Crystal record: MgCu2SiS3Se (Cm)

The starting structure is a calculated one from the Open Quantum Materials Database.

How was it computed?
r2SCAN: meta-GGA DFT (our DFT code), gave the structure
HSE06: hybrid DFT (our DFT code), relaxed for itself
PBEsol: plane-wave DFT (our DFT code), relaxed for itself
r2SCAN+SOC: meta-GGA DFT (our DFT code), relaxed for itself

Computing times, on virtual CPUs of a shared AMD EPYC server
Method | k-points | One run
r2SCAN (our DFT code) | 5×5×5 | 72 s on 1 CPU
r2SCAN (VASP) | 5×5×5 | not given
PBEsol (our DFT code) | 5×5×5 | 37 s on 1 CPU
r2SCAN+SOC (our DFT code) | 5×5×5 | 74 s on 2 CPUs
MS0 (VASP) | 5×5×5 | not given
HSE06 (our DFT code) | 3×3×3 | 64 s on 1 CPU
HISS+SOC (our DFT code) | 3×3×3 | 5.1 min on 2 CPUs
One run is the wall time to compute the 8-atom cell from scratch, at fixed geometry with those k-points, plus any analysis of its bands, orbitals and charges, which differs between methods. Semilocal runs correct the energies, forces and stresses of HSE06 (our DFT code) and HISS+SOC (our DFT code) for a coarse k-mesh, and a single run's time leaves them out.

The formation energy's elemental references include the S8 molecule. The HSE06 k-mesh is coarse, which can put its gap about 0.05 eV off.

Where are the atoms?
The crystal is monoclinic (Cm). Its primitive cell in extended XYZ format, in Å:
8
Lattice="3.8651 -3.8596 -0.0059 3.8651 3.8596 -0.0059 -3.8041 0 5.1965" pbc="T T T"
Mg 2.008 0 2.452
Si 5.771 0 2.498
S 4.066 0 3.803
S 1.925 2.137 1.213
S 1.925 -2.137 1.213
Cu 3.866 -2.038 -0.005
Cu 3.866 2.038 -0.005
Se -0.135 0 3.873

Mg has 3 S at 2.46 to 2.47 and 1 Se at 2.57 Å; Si has 3 S at 2.15 and 1 Se at 2.28 Å; Cu has 3 S at 2.29 and 1 Se at 2.43 Å.

What does the calculation predict?
Property | r2SCAN | HSE06 | PBEsol | r2SCAN+SOC
Band gap (eV) | 1.89 | 2.68 | 1.42 | 1.88
Formation energy (eV/atom) | −0.805 | −0.812 | −0.690 | −0.804
Volume per atom (Å³) | 19.36 | 19.68 | 19.01 | 19.36
Mean static permittivity | n/a | n/a | 9.6 | n/a
Bulk modulus (GPa) | n/a | n/a | 80 | n/a
Harmonic-mean electron mass (m_e) | 0.253 | n/a | 0.207 | 0.254

In r2SCAN the gap is direct.

What is known of its stability?
At 0 K, r2SCAN finds no imaginary vibration at the zone centre.